Relaxed structures: V2Mn3Al

In V2Mn3Al, one Mn atom in 12 (next to 6 Mn and 8 V) was replaced by Ti, Ni or Re. All runs used one cell of 24 atoms, in which the atoms and the lattice relaxed.

V2Mn3Al (P4/mmm), spin-polarized, relaxed in PBEsol:
{"group": "P4/mmm", "cell": {"a": 2.865, "c": 8.573}, "sites": [["Al", "1b", 0, 0, 0.5], ["Mn", "1c", 0.5, 0.5, 0], ["Mn", "2h", 0.5, 0.5, 0.3207], ["V", "2g", 0, 0, 0.1693]]}

Ti substituting for Mn (next to 6 Mn and 8 V) in V2Mn3Al (P4/mmm), 1 in 12, spin-polarized, relaxed in PBEsol:
{"group": "I4/mmm", "cell": {"a": 5.765, "c": 17.204}, "sites": [["Al", "8f", 0.25, 0.25, 0.25], ["Mn", "2b", 0, 0, 0.5], ["Mn", "4c", 0, 0.5, 0], ["Mn", "4e", 0, 0, 0.1587], ["Mn", "4e", 0, 0, 0.3399], ["Mn", "8g", 0, 0.5, 0.1613], ["Ti", "2a", 0, 0, 0], ["V", "16m", 0.2448, 0.2448, 0.4131]]}

Ni substituting for Mn (next to 6 Mn and 8 V) in V2Mn3Al (P4/mmm), 1 in 12, spin-polarized, relaxed in PBEsol:
{"group": "I4/mmm", "cell": {"a": 5.734, "c": 17.108}, "sites": [["Al", "8f", 0.25, 0.25, 0.25], ["Mn", "2a", 0, 0, 0], ["Mn", "4c", 0, 0.5, 0], ["Mn", "4e", 0, 0, 0.1614], ["Mn", "4e", 0, 0, 0.3415], ["Mn", "8g", 0, 0.5, 0.1599], ["Ni", "2b", 0, 0, 0.5], ["V", "16m", 0.2465, 0.2465, 0.0861]]}

Re substituting for Mn (next to 6 Mn and 8 V) in V2Mn3Al (P4/mmm), 1 in 12, spin-polarized, relaxed in PBEsol:
{"group": "I4/mmm", "cell": {"a": 5.763, "c": 17.224}, "sites": [["Al", "8f", 0.25, 0.25, 0.25], ["Mn", "2a", 0, 0, 0], ["Mn", "4c", 0, 0.5, 0], ["Mn", "4e", 0, 0, 0.1613], ["Mn", "4e", 0, 0, 0.3375], ["Mn", "8g", 0, 0.5, 0.161], ["Re", "2b", 0, 0, 0.5], ["V", "16m", 0.2473, 0.2473, 0.086]]}
